Relaxed structures: ZrCu2Ga

In ZrCu2Ga, one Zr atom in 8 was replaced by Ti, Nb or Hf. All runs used one cell of 32 atoms, in which the atoms and the lattice relaxed.

ZrCu2Ga (P63/mmc), relaxed in BEEF-vdW (VASP):
{"group": "P6_3/mmc", "cell": {"a": 4.233, "c": 8.112}, "sites": [["Cu", "4f", "1/3", "2/3", 0.5915], ["Ga", "2a", 0, 0, 0], ["Zr", "2c", "1/3", "2/3", 0.25]]}

ZrCu2Ga (P63/mmc), relaxed in r2SCAN+SOC (our DFT code):
{"group": "P6_3/mmc", "cell": {"a": 4.165, "c": 8.051}, "sites": [["Cu", "4f", "1/3", "2/3", 0.0905], ["Ga", "2a", 0, 0, 0], ["Zr", "2d", "1/3", "2/3", 0.75]]}

ZrCu2Ga (P63/mmc), relaxed in HSE06 (our DFT code):
{"group": "P6_3/mmc", "cell": {"a": 4.201, "c": 8.015}, "sites": [["Cu", "4f", "1/3", "2/3", 0.5908], ["Ga", "2a", 0, 0, 0], ["Zr", "2c", "1/3", "2/3", 0.25]]}

Ti substituting for Zr in ZrCu2Ga (P63/mmc), 1 in 8, relaxed in r2SCAN (our DFT code):
{"group": "P-6m2", "cell": {"a": 8.312, "c": 8.003}, "sites": [["Cu", "2g", 0, 0, 0.1586], ["Cu", "2i", "2/3", "1/3", 0.3347], ["Cu", "6n", 0.1667, 0.3334, 0.3401], ["Cu", "6n", 0.504, 0.0079, 0.157], ["Ga", "2h", "1/3", "2/3", 0.2463], ["Ga", "6n", 0.3336, 0.1668, 0.2487], ["Ti", "1e", "2/3", "1/3", 0], ["Zr", "1b", 0, 0, 0.5], ["Zr", "3j", 0.1681, 0.3362, 0], ["Zr", "3k", 0.0003, 0.5001, 0.5]]}

Ti substituting for Zr in ZrCu2Ga (P63/mmc), 1 in 8, relaxed in PBEsol (our DFT code):
{"group": "P-6m2", "cell": {"a": 8.279, "c": 7.928}, "sites": [["Cu", "2g", 0, 0, 0.1585], ["Cu", "2i", "2/3", "1/3", 0.3353], ["Cu", "6n", 0.1667, 0.3334, 0.3404], ["Cu", "6n", 0.5038, 0.0075, 0.157], ["Ga", "2h", "1/3", "2/3", 0.2464], ["Ga", "6n", 0.3336, 0.1668, 0.2486], ["Ti", "1e", "2/3", "1/3", 0], ["Zr", "1b", 0, 0, 0.5], ["Zr", "3j", 0.168, 0.336, 0], ["Zr", "3k", 0.0002, 0.5001, 0.5]]}

Ti substituting for Zr in ZrCu2Ga (P63/mmc), 1 in 8, relaxed in BEEF-vdW (VASP):
{"group": "P-6m2", "cell": {"a": 8.446, "c": 8.068}, "sites": [["Cu", "2g", 0, 0, 0.1577], ["Cu", "2i", "2/3", "1/3", 0.3362], ["Cu", "6n", 0.1668, 0.3336, 0.3411], ["Cu", "6n", 0.5039, 0.0078, 0.1564], ["Ga", "2h", "1/3", "2/3", 0.2458], ["Ga", "6n", 0.3334, 0.1667, 0.2486], ["Ti", "1e", "2/3", "1/3", 0], ["Zr", "1b", 0, 0, 0.5], ["Zr", "3j", 0.1681, 0.3362, 0], ["Zr", "3k", 0.0001, 0.5001, 0.5]]}

Ti substituting for Zr in ZrCu2Ga (P63/mmc), 1 in 8, relaxed in r2SCAN+SOC (our DFT code):
{"group": "P-6m2", "cell": {"a": 8.311, "c": 8.004}, "sites": [["Cu", "2g", 0, 0, 0.1586], ["Cu", "2i", "2/3", "1/3", 0.3347], ["Cu", "6n", 0.1667, 0.3334, 0.3401], ["Cu", "6n", 0.504, 0.0079, 0.157], ["Ga", "2h", "1/3", "2/3", 0.2463], ["Ga", "6n", 0.3336, 0.1668, 0.2487], ["Ti", "1e", "2/3", "1/3", 0], ["Zr", "1b", 0, 0, 0.5], ["Zr", "3j", 0.1681, 0.3362, 0], ["Zr", "3k", 0.0003, 0.5001, 0.5]]}

Ti substituting for Zr in ZrCu2Ga (P63/mmc), 1 in 8, relaxed in HSE06 (our DFT code):
{"group": "P-6m2", "cell": {"a": 8.382, "c": 7.972}, "sites": [["Cu", "2g", 0, 0, 0.1583], ["Cu", "2i", "2/3", "1/3", 0.3355], ["Cu", "6n", 0.1666, 0.3332, 0.3404], ["Cu", "6n", 0.504, 0.0079, 0.1569], ["Ga", "2h", "1/3", "2/3", 0.2459], ["Ga", "6n", 0.3337, 0.1669, 0.2483], ["Ti", "1e", "2/3", "1/3", 0], ["Zr", "1b", 0, 0, 0.5], ["Zr", "3j", 0.1682, 0.3365, 0], ["Zr", "3k", 0.0009, 0.5005, 0.5]]}

Nb substituting for Zr in ZrCu2Ga (P63/mmc), 1 in 8, relaxed in r2SCAN (our DFT code):
{"group": "P-6m2", "cell": {"a": 8.299, "c": 8.037}, "sites": [["Cu", "2g", 0, 0, 0.1596], ["Cu", "2i", "2/3", "1/3", 0.3389], ["Cu", "6n", 0.1667, 0.3334, 0.3404], ["Cu", "6n", 0.5027, 0.0053, 0.1569], ["Ga", "2h", "1/3", "2/3", 0.2445], ["Ga", "6n", 0.3345, 0.1672, 0.247], ["Nb", "1e", "2/3", "1/3", 0], ["Zr", "1b", 0, 0, 0.5], ["Zr", "3j", 0.1668, 0.3336, 0], ["Zr", "3k", 0.001, 0.5005, 0.5]]}

Nb substituting for Zr in ZrCu2Ga (P63/mmc), 1 in 8, relaxed in PBEsol (our DFT code):
{"group": "P-6m2", "cell": {"a": 8.268, "c": 7.959}, "sites": [["Cu", "2g", 0, 0, 0.1593], ["Cu", "2i", "2/3", "1/3", 0.3391], ["Cu", "6n", 0.1667, 0.3334, 0.3407], ["Cu", "6n", 0.5025, 0.005, 0.157], ["Ga", "2h", "1/3", "2/3", 0.2449], ["Ga", "6n", 0.3343, 0.1671, 0.2471], ["Nb", "1e", "2/3", "1/3", 0], ["Zr", "1b", 0, 0, 0.5], ["Zr", "3j", 0.1668, 0.3337, 0], ["Zr", "3k", 0.0009, 0.5004, 0.5]]}

Nb substituting for Zr in ZrCu2Ga (P63/mmc), 1 in 8, relaxed in BEEF-vdW (VASP):
{"group": "P-6m2", "cell": {"a": 8.432, "c": 8.102}, "sites": [["Cu", "2g", 0, 0, 0.1585], ["Cu", "2i", "2/3", "1/3", 0.3398], ["Cu", "6n", 0.1668, 0.3335, 0.3414], ["Cu", "6n", 0.5025, 0.0049, 0.1564], ["Ga", "2h", "1/3", "2/3", 0.2443], ["Ga", "6n", 0.3343, 0.1671, 0.2466], ["Nb", "1e", "2/3", "1/3", 0], ["Zr", "1b", 0, 0, 0.5], ["Zr", "3j", 0.1668, 0.3337, 0], ["Zr", "3k", 0.0007, 0.5004, 0.5]]}

Nb substituting for Zr in ZrCu2Ga (P63/mmc), 1 in 8, relaxed in r2SCAN+SOC (our DFT code):
{"group": "P-6m2", "cell": {"a": 8.299, "c": 8.037}, "sites": [["Cu", "2g", 0, 0, 0.1596], ["Cu", "2i", "2/3", "1/3", 0.3389], ["Cu", "6n", 0.1667, 0.3334, 0.3404], ["Cu", "6n", 0.5027, 0.0053, 0.1569], ["Ga", "2h", "1/3", "2/3", 0.2445], ["Ga", "6n", 0.3345, 0.1672, 0.247], ["Nb", "1e", "2/3", "1/3", 0], ["Zr", "1b", 0, 0, 0.5], ["Zr", "3j", 0.1668, 0.3336, 0], ["Zr", "3k", 0.001, 0.5005, 0.5]]}

Nb substituting for Zr in ZrCu2Ga (P63/mmc), 1 in 8, relaxed in HSE06 (our DFT code):
{"group": "P-6m2", "cell": {"a": 8.366, "c": 8.007}, "sites": [["Cu", "2g", 0, 0, 0.1594], ["Cu", "2i", "2/3", "1/3", 0.3393], ["Cu", "6n", 0.1668, 0.3336, 0.3407], ["Cu", "6n", 0.5024, 0.0049, 0.1568], ["Ga", "2h", "1/3", "2/3", 0.2432], ["Ga", "6n", 0.3348, 0.1674, 0.2458], ["Nb", "1e", "2/3", "1/3", 0], ["Zr", "1b", 0, 0, 0.5], ["Zr", "3j", 0.1664, 0.3329, 0], ["Zr", "3k", 0.0009, 0.5004, 0.5]]}

Hf substituting for Zr in ZrCu2Ga (P63/mmc), 1 in 8, relaxed in r2SCAN (our DFT code):
{"group": "P-6m2", "cell": {"a": 8.324, "c": 8.044}, "sites": [["Cu", "2g", 0, 0, 0.159], ["Cu", "2i", "2/3", "1/3", 0.3391], ["Cu", "6n", 0.1667, 0.3334, 0.3403], ["Cu", "6n", 0.5012, 0.0023, 0.1587], ["Ga", "2h", "1/3", "2/3", 0.2493], ["Ga", "6n", 0.3332, 0.1666, 0.2506], ["Hf", "1e", "2/3", "1/3", 0], ["Zr", "1b", 0, 0, 0.5], ["Zr", "3j", 0.1672, 0.3343, 0], ["Zr", "3k", 0.0005, 0.5002, 0.5]]}

Hf substituting for Zr in ZrCu2Ga (P63/mmc), 1 in 8, relaxed in PBEsol (our DFT code):
{"group": "P-6m2", "cell": {"a": 8.293, "c": 7.967}, "sites": [["Cu", "2g", 0, 0, 0.1588], ["Cu", "2i", "2/3", "1/3", 0.3396], ["Cu", "6n", 0.1667, 0.3334, 0.3406], ["Cu", "6n", 0.501, 0.0021, 0.1587], ["Ga", "2h", "1/3", "2/3", 0.2493], ["Ga", "6n", 0.3331, 0.1665, 0.2507], ["Hf", "1e", "2/3", "1/3", 0], ["Zr", "1b", 0, 0, 0.5], ["Zr", "3j", 0.1671, 0.3342, 0], ["Zr", "3k", 0.0005, 0.5002, 0.5]]}

Hf substituting for Zr in ZrCu2Ga (P63/mmc), 1 in 8, relaxed in BEEF-vdW (VASP):
{"group": "P-6m2", "cell": {"a": 8.457, "c": 8.105}, "sites": [["Cu", "2g", 0, 0, 0.158], ["Cu", "2i", "2/3", "1/3", 0.3402], ["Cu", "6n", 0.1667, 0.3335, 0.3413], ["Cu", "6n", 0.5012, 0.0024, 0.1578], ["Ga", "2h", "1/3", "2/3", 0.2489], ["Ga", "6n", 0.3331, 0.1665, 0.2511], ["Hf", "1e", "2/3", "1/3", 0], ["Zr", "1b", 0, 0, 0.5], ["Zr", "3j", 0.1672, 0.3343, 0], ["Zr", "3k", 0.0005, 0.5003, 0.5]]}

Hf substituting for Zr in ZrCu2Ga (P63/mmc), 1 in 8, relaxed in r2SCAN+SOC (our DFT code):
{"group": "P-6m2", "cell": {"a": 8.324, "c": 8.044}, "sites": [["Cu", "2g", 0, 0, 0.159], ["Cu", "2i", "2/3", "1/3", 0.339], ["Cu", "6n", 0.1667, 0.3334, 0.3403], ["Cu", "6n", 0.5012, 0.0024, 0.1587], ["Ga", "2h", "1/3", "2/3", 0.2492], ["Ga", "6n", 0.3331, 0.1666, 0.2506], ["Hf", "1e", "2/3", "1/3", 0], ["Zr", "1b", 0, 0, 0.5], ["Zr", "3j", 0.1672, 0.3344, 0], ["Zr", "3k", 0.0005, 0.5003, 0.5]]}

Hf substituting for Zr in ZrCu2Ga (P63/mmc), 1 in 8, relaxed in HSE06 (our DFT code):
{"group": "P-6m2", "cell": {"a": 8.396, "c": 8.016}, "sites": [["Cu", "2g", 0, 0, 0.1587], ["Cu", "2i", "2/3", "1/3", 0.34], ["Cu", "6n", 0.1667, 0.3334, 0.3407], ["Cu", "6n", 0.5009, 0.0018, 0.1587], ["Ga", "2h", "1/3", "2/3", 0.2495], ["Ga", "6n", 0.3331, 0.1666, 0.2509], ["Hf", "1e", "2/3", "1/3", 0], ["Zr", "1b", 0, 0, 0.5], ["Zr", "3j", 0.1672, 0.3344, 0], ["Zr", "3k", 0.0007, 0.5004, 0.5]]}
